Crystal record: Ag12AlGa5 (P-62m)

Ag12AlGa5 was modelled from Ag2Al (P-62m) by replacing 83.3% of the Al by Ga in an ordered pattern.

How was it computed?
r2SCAN: meta-GGA DFT (our DFT code), gave the structure
PBEsol: plane-wave DFT (our DFT code), relaxed for itself
PET-OMat-S: machine-learned potential, relaxed for itself

Computing times, on virtual CPUs of a shared Intel Xeon server
Method | k-points | One run
r2SCAN (our DFT code) | 6×5×5 | 2.8 min on 4 CPUs
r2SCAN (VASP) | 6×5×5 | not given
PBEsol (our DFT code) | 6×5×5 | 5.3 min on 1 CPU
r2SCAN+rVV10 (our DFT code) | 6×5×5 | 3.5 min on 2 CPUs
HSE12s (our DFT code) | 6×5×5 | 4.2 min on 16 CPUs
HSE06 (our DFT code) | 6×5×5 | 4.1 min on 16 CPUs
PET-OMat-S | n/a | under 1 s on 1 CPU
One run is the wall time to compute the 18-atom cell from scratch, at fixed geometry with those k-points, plus any analysis of its bands, orbitals and charges, which differs between methods.

The density of states is a broadened average over interpolated bands, and can be 20% or more from the value at the Fermi level itself.

Where are the atoms?
The crystal is hexagonal (P-62m). Its primitive cell in extended XYZ format, in Å:
18
Lattice="0 0 5.8371 7.7157 0 0 3.8578 6.682 0" pbc="T T T"
Ga 0 0 0
Ga 3.858 2.227 1.454
Ga 3.858 2.227 4.383
Ga 7.716 4.455 1.454
Ga 7.716 4.455 4.383
Al 0 0 2.919
Ag 5.268 4.24 0
Ag 5.253 4.266 2.919
Ag 4.896 0 0
Ag 4.926 0 2.919
Ag 1.41 2.442 0
Ag 1.395 2.416 2.919
Ag 6.55 2.019 1.468
Ag 6.55 2.019 4.369
Ag 2.331 0 1.468
Ag 2.331 0 4.369
Ag 2.692 4.663 1.468
Ag 2.692 4.663 4.369

What does the calculation predict?
Property | r2SCAN | PBEsol | PET-OMat-S
Formation energy (eV/atom) | −0.018 | −0.082 | −0.060
Volume per atom (Å³) | 16.72 | 16.24 | 17.26
Bulk modulus (GPa) | n/a | n/a | 83
Density of states within 0.4 eV of E_F (states/eV per atom) | 0.30 | 0.30 | n/a

It has no band gap in r2SCAN. It has none in HSE12s or HSE06 either.

What is known of its stability?
At 0 K, PET-OMat-S finds no imaginary vibration in a supercell of 36 atoms.